Relaxed structures: Rb2PtI6

In Rb2PtI6, one I atom in 24 was replaced by Cl, Se or Te. All runs used one cell of 36 atoms, in which the atoms and the lattice relaxed.

Rb2PtI6 (Fm-3m), relaxed in PBEsol (VASP):
{"group": "Fm-3m", "cell": {"a": 11.148}, "sites": [["I", "24e", 0, 0, 0.2395], ["Pt", "4a", 0, 0, 0], ["Rb", "8c", 0.25, 0.25, 0.25]]}

Cl substituting for I in Rb2PtI6 (Fm-3m), 1 in 24, relaxed in PBEsol (VASP):
{"group": "P4mm", "cell": {"a": 11.123, "c": 11.105}, "sites": [["Cl", "1b", 0.5, 0.5, 0.7824], ["I", "1a", 0, 0, 0.2404], ["I", "1a", 0, 0, 0.7597], ["I", "1b", 0.5, 0.5, 0.2335], ["I", "2c", 0, 0.5, 0.2603], ["I", "2c", 0, 0.5, 0.7408], ["I", "4e", 0, 0.2399, 0.9997], ["I", "4e", 0, 0.26, 0.5008], ["I", "4f", 0.2402, 0.5, 0.5009], ["I", "4f", 0.2603, 0.5, 0.9956], ["Pt", "1a", 0, 0, 0.9998], ["Pt", "1b", 0.5, 0.5, 0.996], ["Pt", "2c", 0, 0.5, 0.5007], ["Rb", "4d", 0.2489, 0.2489, 0.249], ["Rb", "4d", 0.2545, 0.2545, 0.7503]]}

Cl substituting for I in Rb2PtI6 (Fm-3m), 1 in 24, relaxed in TPSS (VASP):
{"group": "P4mm", "cell": {"a": 11.548, "c": 11.541}, "sites": [["Cl", "1b", 0.5, 0.5, 0.7886], ["I", "1a", 0, 0, 0.2344], ["I", "1a", 0, 0, 0.7665], ["I", "1b", 0.5, 0.5, 0.2272], ["I", "2c", 0, 0.5, 0.2664], ["I", "2c", 0, 0.5, 0.7343], ["I", "4e", 0, 0.2338, 0.0002], ["I", "4e", 0, 0.2662, 0.5005], ["I", "4f", 0.2339, 0.5, 0.5006], ["I", "4f", 0.2664, 0.5, 0.9956], ["Pt", "1a", 0, 0, 0.0002], ["Pt", "1b", 0.5, 0.5, 0.9963], ["Pt", "2c", 0, 0.5, 0.5004], ["Rb", "4d", 0.2483, 0.2483, 0.2489], ["Rb", "4d", 0.2543, 0.2543, 0.7504]]}

Se substituting for I in Rb2PtI6 (Fm-3m), 1 in 24, spin-polarized, relaxed in PBEsol (VASP):
{"group": "P4mm", "cell": {"a": 11.17, "c": 10.958}, "sites": [["I", "1a", 0, 0, 0.2462], ["I", "1a", 0, 0, 0.7584], ["I", "1b", 0.5, 0.5, 0.2401], ["I", "2c", 0, 0.5, 0.2584], ["I", "2c", 0, 0.5, 0.7457], ["I", "4e", 0, 0.2391, 0.0026], ["I", "4e", 0, 0.2606, 0.501], ["I", "4f", 0.2394, 0.5, 0.5044], ["I", "4f", 0.2615, 0.5, 0.9874], ["Pt", "1a", 0, 0, 0.0024], ["Pt", "1b", 0.5, 0.5, 0.9927], ["Pt", "2c", 0, 0.5, 0.5025], ["Rb", "4d", 0.2477, 0.2477, 0.7489], ["Rb", "4d", 0.2503, 0.2503, 0.2499], ["Se", "1b", 0.5, 0.5, 0.7699]]}

Se substituting for I in Rb2PtI6 (Fm-3m), 1 in 24, spin-polarized, relaxed in TPSS (VASP):
{"group": "P4mm", "cell": {"a": 11.565, "c": 11.479}, "sites": [["I", "1a", 0, 0, 0.2372], ["I", "1a", 0, 0, 0.7669], ["I", "1b", 0.5, 0.5, 0.2338], ["I", "2c", 0, 0.5, 0.2665], ["I", "2c", 0, 0.5, 0.7368], ["I", "4e", 0, 0.2335, 0.0022], ["I", "4e", 0, 0.2666, 0.5014], ["I", "4f", 0.2337, 0.5, 0.5026], ["I", "4f", 0.2671, 0.5, 0.9888], ["Pt", "1a", 0, 0, 0.0021], ["Pt", "1b", 0.5, 0.5, 0.9935], ["Pt", "2c", 0, 0.5, 0.502], ["Rb", "4d", 0.2502, 0.2502, 0.749], ["Rb", "4d", 0.2512, 0.2512, 0.2502], ["Se", "1b", 0.5, 0.5, 0.7794]]}

Te substituting for I in Rb2PtI6 (Fm-3m), 1 in 24, relaxed in PBEsol (VASP) (doubtful):
{"group": "P4mm", "cell": {"a": 11.752, "c": 9.737}, "sites": [["I", "1a", 0, 0, 0.3064], ["I", "1a", 0, 0, 0.7551], ["I", "1b", 0.5, 0.5, 0.2026], ["I", "2c", 0, 0.5, 0.2459], ["I", "2c", 0, 0.5, 0.7917], ["I", "4e", 0, 0.2279, 0.0338], ["I", "4e", 0, 0.2741, 0.5049], ["I", "4f", 0.2443, 0.5, 0.5294], ["I", "4f", 0.2722, 0.5, 0.9314], ["Pt", "1a", 0, 0, 0.0313], ["Pt", "1b", 0.5, 0.5, 0.9158], ["Pt", "2c", 0, 0.5, 0.5195], ["Rb", "4d", 0.2243, 0.2243, 0.7592], ["Rb", "4d", 0.2637, 0.2637, 0.2515], ["Te", "1b", 0.5, 0.5, 0.6344]]}
